Relaxed structures: Sn4SiGe5

Biaxial strain was applied to Sn4SiGe5 in the (010) plane. Positive strain is tensile. Indices refer to the conventional cell of the ordered crystal (Imm2). The atoms and the rest of the lattice relaxed, so that the only stress is the imposed one.

Sn4SiGe5 (Imm2), relaxed in LDA (VASP):
{"group": "Imm2", "cell": {"a": 4.204, "b": 4.226, "c": 29.989}, "sites": [["Ge", "2a", 0, 0, 0.1009], ["Ge", "2a", 0, 0, 0.29], ["Ge", "2a", 0, 0, 0.7048], ["Ge", "2b", 0, 0.5, 0.5559], ["Ge", "2b", 0, 0.5, 0.9521], ["Si", "2b", 0, 0.5, 0.7472], ["Sn", "2a", 0, 0, 0.5041], ["Sn", "2a", 0, 0, 0.9009], ["Sn", "2b", 0, 0.5, 0.1526], ["Sn", "2b", 0, 0.5, 0.3414]]}

Sn4SiGe5 (Imm2), -1% biaxial strain in the (010) plane, relaxed in r2SCAN (our DFT code):
{"group": "Imm2", "cell": {"a": 4.194, "b": 4.276, "c": 29.903}, "sites": [["Ge", "2a", 0, 0, 0.5556], ["Ge", "2a", 0, 0, 0.952], ["Ge", "2b", 0, 0.5, 0.1011], ["Ge", "2b", 0, 0.5, 0.2903], ["Ge", "2b", 0, 0.5, 0.7049], ["Si", "2a", 0, 0, 0.747], ["Sn", "2a", 0, 0, 0.1523], ["Sn", "2a", 0, 0, 0.3413], ["Sn", "2b", 0, 0.5, 0.5043], ["Sn", "2b", 0, 0.5, 0.9013]]}

Sn4SiGe5 (Imm2), -1% biaxial strain in the (010) plane, relaxed in PBEsol (our DFT code):
{"group": "Imm2", "cell": {"a": 4.178, "b": 4.28, "c": 29.847}, "sites": [["Ge", "2a", 0, 0, 0.5558], ["Ge", "2a", 0, 0, 0.9518], ["Ge", "2b", 0, 0.5, 0.1014], ["Ge", "2b", 0, 0.5, 0.2899], ["Ge", "2b", 0, 0.5, 0.7053], ["Si", "2a", 0, 0, 0.7467], ["Sn", "2a", 0, 0, 0.1525], ["Sn", "2a", 0, 0, 0.3406], ["Sn", "2b", 0, 0.5, 0.5046], ["Sn", "2b", 0, 0.5, 0.9013]]}

Sn4SiGe5 (Imm2), -1% biaxial strain in the (010) plane, relaxed in HSE06 (our DFT code):
{"group": "Imm2", "cell": {"a": 4.193, "b": 4.27, "c": 29.883}, "sites": [["Ge", "2a", 0, 0, 0.101], ["Ge", "2a", 0, 0, 0.2905], ["Ge", "2a", 0, 0, 0.7048], ["Ge", "2b", 0, 0.5, 0.5554], ["Ge", "2b", 0, 0.5, 0.9519], ["Si", "2b", 0, 0.5, 0.7472], ["Sn", "2a", 0, 0, 0.5041], ["Sn", "2a", 0, 0, 0.9011], ["Sn", "2b", 0, 0.5, 0.1523], ["Sn", "2b", 0, 0.5, 0.3417]]}

Sn4SiGe5 (Imm2), -1% biaxial strain in the (010) plane, relaxed in LDA (CP2K):
{"group": "Imm2", "cell": {"a": 4.127, "b": 4.206, "c": 29.309}, "sites": [["Ge", "2a", 0, 0, 0.5553], ["Ge", "2a", 0, 0, 0.9518], ["Ge", "2b", 0, 0.5, 0.101], ["Ge", "2b", 0, 0.5, 0.2908], ["Ge", "2b", 0, 0.5, 0.7047], ["Si", "2a", 0, 0, 0.7472], ["Sn", "2a", 0, 0, 0.1522], ["Sn", "2a", 0, 0, 0.3418], ["Sn", "2b", 0, 0.5, 0.5041], ["Sn", "2b", 0, 0.5, 0.901]]}

Sn4SiGe5 (Imm2), -2% biaxial strain in the (010) plane, relaxed in r2SCAN (our DFT code):
{"group": "Imm2", "cell": {"a": 4.151, "b": 4.307, "c": 29.601}, "sites": [["Ge", "2a", 0, 0, 0.5555], ["Ge", "2a", 0, 0, 0.9516], ["Ge", "2b", 0, 0.5, 0.1015], ["Ge", "2b", 0, 0.5, 0.2903], ["Ge", "2b", 0, 0.5, 0.7054], ["Si", "2a", 0, 0, 0.7466], ["Sn", "2a", 0, 0, 0.1522], ["Sn", "2a", 0, 0, 0.3407], ["Sn", "2b", 0, 0.5, 0.5047], ["Sn", "2b", 0, 0.5, 0.9016]]}

Sn4SiGe5 (Imm2), -2% biaxial strain in the (010) plane, relaxed in PBEsol (our DFT code):
{"group": "Imm2", "cell": {"a": 4.136, "b": 4.316, "c": 29.546}, "sites": [["Ge", "2a", 0, 0, 0.1018], ["Ge", "2a", 0, 0, 0.2899], ["Ge", "2a", 0, 0, 0.7059], ["Ge", "2b", 0, 0.5, 0.5557], ["Ge", "2b", 0, 0.5, 0.9514], ["Si", "2b", 0, 0.5, 0.7462], ["Sn", "2a", 0, 0, 0.5051], ["Sn", "2a", 0, 0, 0.9016], ["Sn", "2b", 0, 0.5, 0.1524], ["Sn", "2b", 0, 0.5, 0.34]]}

Sn4SiGe5 (Imm2), -2% biaxial strain in the (010) plane, relaxed in HSE06 (our DFT code):
{"group": "Imm2", "cell": {"a": 4.151, "b": 4.297, "c": 29.581}, "sites": [["Ge", "2a", 0, 0, 0.1013], ["Ge", "2a", 0, 0, 0.2906], ["Ge", "2a", 0, 0, 0.7052], ["Ge", "2b", 0, 0.5, 0.5553], ["Ge", "2b", 0, 0.5, 0.9516], ["Si", "2b", 0, 0.5, 0.747], ["Sn", "2a", 0, 0, 0.5044], ["Sn", "2a", 0, 0, 0.9014], ["Sn", "2b", 0, 0.5, 0.1521], ["Sn", "2b", 0, 0.5, 0.3412]]}

Sn4SiGe5 (Imm2), -2% biaxial strain in the (010) plane, relaxed in LDA (CP2K):
{"group": "Imm2", "cell": {"a": 4.085, "b": 4.238, "c": 29.013}, "sites": [["Ge", "2a", 0, 0, 0.1014], ["Ge", "2a", 0, 0, 0.2908], ["Ge", "2a", 0, 0, 0.7052], ["Ge", "2b", 0, 0.5, 0.5552], ["Ge", "2b", 0, 0.5, 0.9515], ["Si", "2b", 0, 0.5, 0.7468], ["Sn", "2a", 0, 0, 0.5045], ["Sn", "2a", 0, 0, 0.9013], ["Sn", "2b", 0, 0.5, 0.1521], ["Sn", "2b", 0, 0.5, 0.3412]]}

Sn4SiGe5 (Imm2), -3% biaxial strain in the (010) plane, relaxed in r2SCAN (our DFT code):
{"group": "Imm2", "cell": {"a": 4.109, "b": 4.343, "c": 29.299}, "sites": [["Ge", "2a", 0, 0, 0.5554], ["Ge", "2a", 0, 0, 0.9513], ["Ge", "2b", 0, 0.5, 0.1019], ["Ge", "2b", 0, 0.5, 0.2902], ["Ge", "2b", 0, 0.5, 0.706], ["Si", "2a", 0, 0, 0.7461], ["Sn", "2a", 0, 0, 0.152], ["Sn", "2a", 0, 0, 0.3399], ["Sn", "2b", 0, 0.5, 0.5052], ["Sn", "2b", 0, 0.5, 0.9019]]}

Sn4SiGe5 (Imm2), -3% biaxial strain in the (010) plane, relaxed in PBEsol (our DFT code):
{"group": "Imm2", "cell": {"a": 4.094, "b": 4.355, "c": 29.244}, "sites": [["Ge", "2a", 0, 0, 0.1024], ["Ge", "2a", 0, 0, 0.2898], ["Ge", "2a", 0, 0, 0.7066], ["Ge", "2b", 0, 0.5, 0.5555], ["Ge", "2b", 0, 0.5, 0.9511], ["Si", "2b", 0, 0.5, 0.7456], ["Sn", "2a", 0, 0, 0.5056], ["Sn", "2a", 0, 0, 0.902], ["Sn", "2b", 0, 0.5, 0.1522], ["Sn", "2b", 0, 0.5, 0.3392]]}

Sn4SiGe5 (Imm2), -3% biaxial strain in the (010) plane, relaxed in LDA (VASP):
{"group": "Imm2", "cell": {"a": 4.078, "b": 4.337, "c": 29.091}, "sites": [["Ge", "2a", 0, 0, 0.1024], ["Ge", "2a", 0, 0, 0.29], ["Ge", "2a", 0, 0, 0.7065], ["Ge", "2b", 0, 0.5, 0.5554], ["Ge", "2b", 0, 0.5, 0.951], ["Si", "2b", 0, 0.5, 0.7456], ["Sn", "2a", 0, 0, 0.5055], ["Sn", "2a", 0, 0, 0.902], ["Sn", "2b", 0, 0.5, 0.1521], ["Sn", "2b", 0, 0.5, 0.3394]]}

Sn4SiGe5 (Imm2), -3% biaxial strain in the (010) plane, relaxed in HSE06 (our DFT code):
{"group": "Imm2", "cell": {"a": 4.109, "b": 4.331, "c": 29.279}, "sites": [["Ge", "2a", 0, 0, 0.5551], ["Ge", "2a", 0, 0, 0.9513], ["Ge", "2b", 0, 0.5, 0.1017], ["Ge", "2b", 0, 0.5, 0.2907], ["Ge", "2b", 0, 0.5, 0.7057], ["Si", "2a", 0, 0, 0.7466], ["Sn", "2a", 0, 0, 0.1519], ["Sn", "2a", 0, 0, 0.3405], ["Sn", "2b", 0, 0.5, 0.5049], ["Sn", "2b", 0, 0.5, 0.9017]]}

Sn4SiGe5 (Imm2), -3% biaxial strain in the (010) plane, other dimensions held, relaxed in r2SCAN (our DFT code):
{"group": "Imm2", "cell": {"a": 4.109, "b": 4.249, "c": 29.299}, "sites": [["Ge", "2a", 0, 0, 0.1014], ["Ge", "2a", 0, 0, 0.2901], ["Ge", "2a", 0, 0, 0.7055], ["Ge", "2b", 0, 0.5, 0.5556], ["Ge", "2b", 0, 0.5, 0.9517], ["Si", "2b", 0, 0.5, 0.7466], ["Sn", "2a", 0, 0, 0.5047], ["Sn", "2a", 0, 0, 0.9015], ["Sn", "2b", 0, 0.5, 0.1522], ["Sn", "2b", 0, 0.5, 0.3406]]}

Sn4SiGe5 (Imm2), -3% biaxial strain in the (010) plane, other dimensions held, relaxed in PBEsol (our DFT code):
{"group": "Imm2", "cell": {"a": 4.094, "b": 4.247, "c": 29.244}, "sites": [["Ge", "2a", 0, 0, 0.5558], ["Ge", "2a", 0, 0, 0.9515], ["Ge", "2b", 0, 0.5, 0.1018], ["Ge", "2b", 0, 0.5, 0.2897], ["Ge", "2b", 0, 0.5, 0.706], ["Si", "2a", 0, 0, 0.7463], ["Sn", "2a", 0, 0, 0.1525], ["Sn", "2a", 0, 0, 0.34], ["Sn", "2b", 0, 0.5, 0.505], ["Sn", "2b", 0, 0.5, 0.9015]]}

Sn4SiGe5 (Imm2), -3% biaxial strain in the (010) plane, other dimensions held, relaxed in HSE06 (our DFT code):
{"group": "Imm2", "cell": {"a": 4.109, "b": 4.248, "c": 29.279}, "sites": [["Ge", "2a", 0, 0, 0.1013], ["Ge", "2a", 0, 0, 0.2905], ["Ge", "2a", 0, 0, 0.7053], ["Ge", "2b", 0, 0.5, 0.5554], ["Ge", "2b", 0, 0.5, 0.9516], ["Si", "2b", 0, 0.5, 0.7469], ["Sn", "2a", 0, 0, 0.5045], ["Sn", "2a", 0, 0, 0.9014], ["Sn", "2b", 0, 0.5, 0.1521], ["Sn", "2b", 0, 0.5, 0.3411]]}

Sn4SiGe5 (Imm2), -3% biaxial strain in the (010) plane, other dimensions held, relaxed in LDA (CP2K):
{"group": "Imm2", "cell": {"a": 4.044, "b": 4.179, "c": 28.717}, "sites": [["Ge", "2a", 0, 0, 0.5553], ["Ge", "2a", 0, 0, 0.9515], ["Ge", "2b", 0, 0.5, 0.1014], ["Ge", "2b", 0, 0.5, 0.2907], ["Ge", "2b", 0, 0.5, 0.7053], ["Si", "2a", 0, 0, 0.7468], ["Sn", "2a", 0, 0, 0.1521], ["Sn", "2a", 0, 0, 0.3412], ["Sn", "2b", 0, 0.5, 0.5045], ["Sn", "2b", 0, 0.5, 0.9013]]}
